Monoclinic PtPdNi2 from first principles

The starting structure is that of NiPt (R-3m), with 1/2 of the Pt replaced by Pd in one ordered arrangement.

Structure relaxed by PBEsol in the program VASP. Also run on that structure: r2SCAN (VASP). Relaxed separately: the machine-learned potential SevenNet-l3i5.

Computing times, on virtual CPUs of a shared server
Method | k-points | One run
PBEsol (VASP) | 14×14×8 | 3.1 min on 6 CPUs
r2SCAN (VASP) | 14×14×8 | 8.1 min on 12 CPUs
SevenNet-l3i5 | n/a | under 1 s on 1 CPU
One run is the wall time to compute the 4-atom cell from scratch, at fixed geometry with those k-points, plus any analysis of its bands, orbitals and charges, which differs between methods.

The density of states is a broadened average over interpolated bands, and can be 20% or more from the value at the Fermi level itself. The Fermi velocity is from interpolated bands, which at times puts it 10 to 20% too low. Bulk PtPdNi2 was computed with parallel spins. At its relaxed geometry under PBEsol, the lower of two antiparallel starts ends about 60 meV per magnetic atom higher, and no other order was tried. The k-mesh alone can make changes of about 3% in the density of states, so its trend here is hardly resolved.

{"space_group": "C2/m (No. 12)", "abc_angstrom": [8.489, 2.666, 4.618], "angles": [90, 100.42, 90], "sites": [["Ni", "4i", 0.2514, 0, 0.2542], ["Pd", "2b", 0, 0.5, 0], ["Pt", "2c", 0, 0, 0.5]]}

Property | PBEsol | SevenNet-l3i5 | r2SCAN
Formation energy (eV/atom) | 0.002 | 0.008 | n/a
Spin moment per atom (μB) | 0.51 | n/a | 0.56
Volume per atom (Å³) | 12.85 | 13.52 | n/a
Bulk modulus (GPa) | n/a | 194 | n/a
Density of states at E_F (states/eV per atom) | 1.50 | n/a | 0.66
Mean Fermi velocity (10⁵ m/s) | 2.6 | n/a | 4.5

It has no band gap in PBEsol, and the states at the Fermi level are mainly Ni d.

At 0 K, SevenNet-l3i5 finds no imaginary vibration in a supercell of 32 atoms.